Relaxed structures: Sn4ZrS2Se8

In Sn4ZrS2Se8 at 6 GPa, every Zr atom was replaced by Ti, Nb or Pt. Each began in the structure of Sn4ZrS2Se8, and the atoms and the lattice relaxed at 6 GPa within its symmetry.

Sn4TiS2Se8 (P-3m1), at 6 GPa, relaxed in PBE+D3(BJ) (VASP):
{"group": "P-3m1", "cell": {"a": 3.665, "c": 27.517}, "sites": [["S", "2d", "1/3", "2/3", 0.7519], ["Se", "2d", "1/3", "2/3", 0.1625], ["Se", "2d", "1/3", "2/3", 0.3599], ["Se", "2d", "1/3", "2/3", 0.5524], ["Se", "2d", "1/3", "2/3", 0.9554], ["Sn", "2c", 0, 0, 0.1037], ["Sn", "2c", 0, 0, 0.3013], ["Ti", "1b", 0, 0, 0.5]]}

Sn4NbS2Se8 (P-3m1), at 6 GPa, relaxed in PBE+D3(BJ) (VASP):
{"group": "P-3m1", "cell": {"a": 3.646, "c": 27.853}, "sites": [["Nb", "1b", 0, 0, 0.5], ["S", "2d", "1/3", "2/3", 0.753], ["Se", "2d", "1/3", "2/3", 0.1615], ["Se", "2d", "1/3", "2/3", 0.358], ["Se", "2d", "1/3", "2/3", 0.556], ["Se", "2d", "1/3", "2/3", 0.9556], ["Sn", "2c", 0, 0, 0.103], ["Sn", "2c", 0, 0, 0.2997]]}

Sn4PtS2Se8 (P-3m1), at 6 GPa, relaxed in PBE+D3(BJ) (VASP):
{"group": "P-3m1", "cell": {"a": 3.747, "c": 26.084}, "sites": [["Pt", "1b", 0, 0, 0.5], ["S", "2d", "1/3", "2/3", 0.7469], ["Se", "2d", "1/3", "2/3", 0.1674], ["Se", "2d", "1/3", "2/3", 0.3692], ["Se", "2d", "1/3", "2/3", 0.5482], ["Se", "2d", "1/3", "2/3", 0.9551], ["Sn", "2c", 0, 0, 0.1062], ["Sn", "2c", 0, 0, 0.3079]]}
